Relaxed structures: Hf2TiNbN4

Films of Hf2TiNbN4 with (100) faces were cut to different thicknesses. Each has the bulk's composition, and bare surfaces. The in-plane lattice was held at the bulk's, and all atoms relaxed.

Hf2TiNbN4 (I-4m2), relaxed in r2SCAN:
{"group": "I-4m2", "cell": {"a": 4.442, "c": 8.86}, "sites": [["Hf", "2b", 0, 0, 0.5], ["Hf", "2c", 0, 0.5, 0.25], ["N", "4e", 0, 0, 0.2473], ["N", "4f", 0, 0.5, 0.0033], ["Nb", "2d", 0, 0.5, 0.75], ["Ti", "2a", 0, 0, 0]]}

The (100) surface of Hf2TiNbN4 (I-4m2), 4.4 Å film, relaxed in r2SCAN:
16
Lattice="8.8606 0 0 0 4.4421 0 0 0 15.2064" pbc="T T F"
N 8.826 0 6.347
N 6.608 2.221 6.273
Hf 6.632 0 6.509
Hf 0.013 2.221 6.491
N 4.433 0 6.61
N 2.255 2.221 6.55
Nb 2.154 0 6.704
Ti 4.522 2.221 6.715
Ti 0.091 0 8.491
Nb 6.584 2.221 8.503
N 0.003 2.221 8.597
Hf 4.443 0 8.715
N 6.685 0 8.656
Hf 2.202 2.221 8.697
N 2.178 0 8.933
N 4.396 2.221 8.86

The (100) surface of Hf2TiNbN4 (I-4m2), 4.4 Å film, relaxed in PBEsol:
16
Lattice="8.8026 0 0 0 4.414 0 0 0 15.2064" pbc="T T F"
N 6.557 2.207 6.327
N 8.795 0 6.393
Hf 6.57 0 6.509
Hf 0.037 2.207 6.502
N 2.247 2.207 6.528
N 4.399 0 6.572
Nb 2.219 0 6.694
Ti 4.388 2.207 6.694
Ti 8.789 0 8.512
Nb 6.62 2.207 8.512
N 8.8 2.207 8.634
Hf 4.438 0 8.705
N 6.648 0 8.678
Hf 2.168 2.207 8.697
N 4.394 2.207 8.814
N 2.156 0 8.88

The (100) surface of Hf2TiNbN4 (I-4m2), 6.6 Å film, relaxed in r2SCAN:
24
Lattice="8.8606 0 0 0 4.4421 0 0 0 17.4128" pbc="T T F"
N 4.45 0 6.408
N 8.839 0 6.429
N 2.233 2.221 6.39
N 6.633 2.221 6.372
Hf 6.596 0 6.581
Hf 0.024 2.221 6.604
Nb 2.303 0 6.691
Ti 4.372 2.221 6.695
N 2.163 0 8.706
Hf 4.44 0 8.706
N 6.644 0 8.706
Ti 8.788 0 8.706
N 0.048 2.221 8.706
Hf 2.215 2.221 8.706
N 4.432 2.221 8.706
Nb 6.695 2.221 8.706
Nb 2.303 0 10.722
Ti 4.372 2.221 10.718
Hf 6.596 0 10.832
Hf 0.024 2.221 10.809
N 4.45 0 11.004
N 8.839 0 10.984
N 2.233 2.221 11.023
N 6.633 2.221 11.041

The (100) surface of Hf2TiNbN4 (I-4m2), 6.6 Å film, relaxed in PBEsol:
24
Lattice="8.8026 0 0 0 4.414 0 0 0 17.4128" pbc="T T F"
N 4.398 0 6.434
N 8.798 0 6.432
N 2.24 2.207 6.425
N 6.568 2.207 6.391
Hf 6.572 0 6.597
Hf 0.006 2.207 6.611
Nb 2.238 0 6.686
Ti 4.402 2.207 6.699
N 2.15 0 8.706
Hf 4.4 0 8.706
N 6.633 0 8.706
Ti 8.795 0 8.706
N 0.008 2.207 8.706
Hf 2.202 2.207 8.706
N 4.396 2.207 8.706
Nb 6.603 2.207 8.706
Nb 2.238 0 10.726
Ti 4.402 2.207 10.714
Hf 6.572 0 10.815
Hf 0.006 2.207 10.802
N 4.398 0 10.979
N 8.798 0 10.981
N 2.24 2.207 10.988
N 6.568 2.207 11.022

The (100) surface of Hf2TiNbN4 (I-4m2), 8.8 Å film, relaxed in r2SCAN:
32
Lattice="8.8606 0 0 0 4.4421 0 0 0 19.6192" pbc="T T F"
N 6.625 2.221 6.275
N 8.835 0 6.368
N 2.259 2.221 6.413
N 4.437 0 6.464
Hf 6.602 0 6.52
Hf 0.018 2.221 6.522
Nb 2.258 0 6.638
Ti 4.437 2.221 6.664
Ti 0.049 0 8.602
N 0.017 2.221 8.63
Nb 6.608 2.221 8.56
Hf 4.409 0 8.743
N 6.665 0 8.666
Hf 2.224 2.221 8.683
N 2.184 0 8.793
N 4.396 2.221 8.769
N 8.826 0 10.85
N 6.614 2.221 10.826
Hf 6.655 0 10.936
Hf 8.84 2.221 10.876
N 4.448 0 10.989
N 2.235 2.221 10.953
Ti 4.479 2.221 11.017
Nb 2.178 0 11.059
Ti 0.007 0 12.955
Nb 6.688 2.221 12.981
Hf 4.449 0 13.097
Hf 2.172 2.221 13.099
N 6.689 0 13.206
N 0.007 2.221 13.155
N 2.194 0 13.344
N 4.405 2.221 13.251

The (100) surface of Hf2TiNbN4 (I-4m2), 8.8 Å film, relaxed in PBEsol:
32
Lattice="8.8026 0 0 0 4.414 0 0 0 19.6192" pbc="T T F"
N 6.568 2.207 6.332
N 8.793 0 6.405
N 2.251 2.207 6.433
N 4.397 0 6.479
Hf 6.561 0 6.549
Hf 0.023 2.207 6.547
Nb 2.243 0 6.657
Ti 4.392 2.207 6.689
Ti 0.035 0 8.644
N 0.007 2.207 8.639
Nb 6.58 2.207 8.602
N 6.63 0 8.673
Hf 2.207 2.207 8.704
N 2.164 0 8.778
Hf 4.384 0 8.758
N 4.383 2.207 8.768
N 6.565 2.207 10.841
Hf 6.608 0 10.915
N 8.785 0 10.851
N 2.229 2.207 10.947
Hf 8.785 2.207 10.862
Nb 2.178 0 11.018
N 4.409 0 10.98
Ti 4.437 2.207 10.975
Ti 8.793 0 12.931
Nb 6.645 2.207 12.962
Hf 4.424 0 13.072
Hf 2.16 2.207 13.07
N 8.798 2.207 13.14
N 6.652 0 13.187
N 4.392 2.207 13.215
N 2.167 0 13.287

The (100) surface of Hf2TiNbN4 (I-4m2), 11.0 Å film, relaxed in r2SCAN:
40
Lattice="8.8606 0 0 0 4.4421 0 0 0 21.8255" pbc="T T F"
N 6.625 2.221 6.299
N 4.441 0 6.43
N 8.846 0 6.392
N 2.252 2.221 6.402
Hf 6.607 0 6.539
Hf 0.018 2.221 6.556
Nb 2.266 0 6.675
Ti 4.423 2.221 6.673
Ti 8.844 0 8.646
Nb 6.646 2.221 8.61
Hf 4.437 0 8.711
N 6.667 0 8.678
N 0.022 2.221 8.676
Hf 2.214 2.221 8.696
N 2.179 0 8.764
N 4.41 2.221 8.751
Nb 2.216 0 10.913
N 4.462 0 10.913
Hf 6.651 0 10.913
N 8.834 0 10.913
N 2.23 2.221 10.913
Ti 4.418 2.221 10.913
N 6.619 2.221 10.913
Hf 8.848 2.221 10.913
N 2.179 0 13.061
Hf 4.437 0 13.115
N 6.667 0 13.147
N 0.022 2.221 13.15
Hf 2.214 2.221 13.13
N 4.41 2.221 13.075
Ti 8.844 0 13.18
Nb 6.646 2.221 13.215
Nb 2.266 0 15.151
Ti 4.423 2.221 15.152
Hf 6.607 0 15.286
Hf 0.018 2.221 15.27
N 4.441 0 15.395
N 8.846 0 15.434
N 2.252 2.221 15.423
N 6.625 2.221 15.527

The (100) surface of Hf2TiNbN4 (I-4m2), 11.0 Å film, relaxed in PBEsol:
40
Lattice="8.8026 0 0 0 4.414 0 0 0 21.8255" pbc="T T F"
N 4.398 0 6.449
N 8.801 0 6.421
N 2.246 2.207 6.42
N 6.572 2.207 6.353
Hf 6.566 0 6.571
Hf 0.022 2.207 6.585
Nb 2.246 0 6.695
Ti 4.383 2.207 6.698
Nb 6.601 2.207 8.647
Hf 4.41 0 8.73
N 6.633 0 8.69
Ti 8.789 0 8.681
N 0.008 2.207 8.688
Hf 2.2 2.207 8.718
N 2.161 0 8.764
N 4.394 2.207 8.757
Nb 2.198 0 10.913
N 4.417 0 10.913
Hf 6.607 0 10.913
N 8.788 0 10.913
N 2.228 2.207 10.913
Ti 4.399 2.207 10.913
N 6.568 2.207 10.913
Hf 8.792 2.207 10.913
N 2.161 0 13.062
Hf 4.41 0 13.095
N 6.633 0 13.136
Ti 8.789 0 13.145
N 0.008 2.207 13.137
Hf 2.2 2.207 13.107
N 4.394 2.207 13.069
Nb 6.601 2.207 13.178
Nb 2.246 0 15.13
Ti 4.383 2.207 15.128
Hf 0.022 2.207 15.241
Hf 6.566 0 15.254
N 4.398 0 15.376
N 8.801 0 15.405
N 2.246 2.207 15.405
N 6.572 2.207 15.473
